Relaxed structures: Zn4S2SeTe

In strained Zn4S2SeTe, one S atom in 8 (site 1 of 2) was replaced by P, Cl or As. All runs used one cell of 32 atoms, in which the atoms and the lattice normal to the strained plane relaxed.

Zn4S2SeTe (Pm), under -2.4% of biaxial strain in the (001) plane ({10-10} on the underlying hexagonal axes), relaxed in PBEsol:
{"group": "Pm", "cell": {"a": 6.349, "b": 3.866, "c": 6.992, "beta": 90.18}, "sites": [["S", "1a", 0.6193, 0, 0.666], ["S", "1b", 0.6214, 0.5, 0.1561], ["Se", "1b", 0.1258, 0.5, 0.8377], ["Te", "1a", 0.129, 0, 0.3432], ["Zn", "1a", 0.5337, 0, 0.3316], ["Zn", "1a", 0.9806, 0, 0.6824], ["Zn", "1b", 0.5092, 0.5, 0.8315], ["Zn", "1b", 0.9811, 0.5, 0.1515]]}

P substituting for S (site 1 of 2) in Zn4S2SeTe (Pm), under -2.4% of biaxial strain in the (001) plane ({10-10} on the underlying hexagonal axes), 1 in 8, relaxed in PBEsol:
32
Lattice="-6.3408 0 -6.9942 6.3581 0 -7.0052 6.3494 -7.7318 -0.0055" pbc="T T T"
S 3.941 -5.771 -12.901
Zn 3.428 -3.854 -11.652
Te 0.824 0 -11.624
S 3.931 -3.871 -9.331
S -2.398 0 -9.334
P 3.941 0 -9.335
Zn -0.138 -3.879 -9.212
Zn 6.211 -3.853 -9.217
Zn -0.104 0 -9.223
Zn 9.606 -5.857 -8.222
Se 0.848 -5.798 -8.153
Zn 3.28 -5.796 -8.175
Zn -3.07 -1.936 -8.169
Zn 3.256 -1.875 -8.217
Se 7.144 -5.783 -8.14
Se 0.795 -1.949 -8.134
Zn -0.15 -5.795 -6.002
Zn 6.204 -5.817 -5.964
Zn -0.145 -1.915 -5.958
Zn 6.199 -1.936 -6.007
S 3.935 -5.809 -5.902
S 3.933 -1.961 -5.901
S -2.415 -1.923 -5.896
Zn 3.42 -3.878 -4.653
Zn 3.45 0 -4.69
Te 0.825 -3.873 -4.596
Te 7.175 -3.859 -4.602
Zn -2.914 0 -4.579
Te 0.87 0 -4.58
S 3.922 -3.861 -2.332
Zn -0.172 0 -2.202
Se 0.839 -1.934 -1.153

Cl substituting for S (site 1 of 2) in Zn4S2SeTe (Pm), under -2.4% of biaxial strain in the (001) plane ({10-10} on the underlying hexagonal axes), 1 in 8, relaxed in PBEsol:
32
Lattice="-6.3398 0 -7.1583 6.3591 0 -7.1713 6.3495 -7.7318 -0.0065" pbc="T T T"
S 3.967 -5.798 -13.162
Zn 3.411 -3.845 -11.957
Te 0.875 0 -11.821
S 3.942 -3.829 -9.609
S -2.407 0 -9.593
Zn 6.239 -3.862 -9.45
Zn -0.111 -3.869 -9.443
Zn -0.105 0 -9.427
Cl 3.953 0 -9.335
Zn 3.264 -5.774 -8.464
Zn -3.086 -1.958 -8.458
Se 0.797 -5.782 -8.284
Se 7.149 -5.795 -8.314
Se 0.799 -1.937 -8.308
Zn 9.572 -5.623 -8.213
Zn 3.222 -2.109 -8.206
S 3.952 -5.722 -6.186
S -2.397 -2.01 -6.179
Zn 6.239 -5.767 -6.094
Zn -0.11 -1.965 -6.087
Zn 6.253 -1.915 -6.05
Zn -0.096 -5.817 -6.044
S 3.957 -1.934 -5.998
Zn -2.977 0 -5.234
Zn 3.402 -3.886 -4.792
Zn 3.356 0 -4.77
Te 0.816 -3.868 -4.678
Te 7.165 -3.863 -4.685
Te 0.74 0 -4.698
S 3.933 -3.903 -2.444
Zn 0.002 0 -2.249
Se 0.787 -1.95 -1.119

As substituting for S (site 1 of 2) in Zn4S2SeTe (Pm), under -2.4% of biaxial strain in the (001) plane ({10-10} on the underlying hexagonal axes), 1 in 8, relaxed in PBEsol:
32
Lattice="-6.3403 0 -7.0283 6.3586 0 -7.0402 6.3495 -7.7318 -0.006" pbc="T T T"
S 3.943 -5.759 -12.953
Zn 3.421 -3.846 -11.705
Te 0.809 0 -11.683
S 3.932 -3.878 -9.386
S -2.392 0 -9.391
As 3.933 0 -9.394
Zn -0.138 -3.885 -9.258
Zn 6.212 -3.847 -9.264
Zn -0.093 0 -9.268
Se 0.86 -5.786 -8.179
Zn 3.291 -5.798 -8.228
Se 7.129 -5.776 -8.17
Zn 9.585 -5.801 -8.222
Se 0.779 -1.956 -8.164
Zn -3.058 -1.934 -8.222
Zn 3.235 -1.931 -8.216
Zn -0.148 -5.791 -6.029
S 3.934 -5.797 -5.953
Zn 6.205 -5.813 -5.985
Zn -0.144 -1.919 -5.979
Zn 6.202 -1.941 -6.035
S 3.934 -1.973 -5.919
S -2.415 -1.934 -5.947
Zn 3.412 -3.886 -4.671
Zn -2.933 0 -4.683
Zn 3.453 0 -4.721
Te 0.82 -3.873 -4.611
Te 7.169 -3.858 -4.617
Te 0.875 0 -4.611
S 3.923 -3.854 -2.351
Zn -0.101 0 -2.21
Se 0.85 -1.945 -1.144
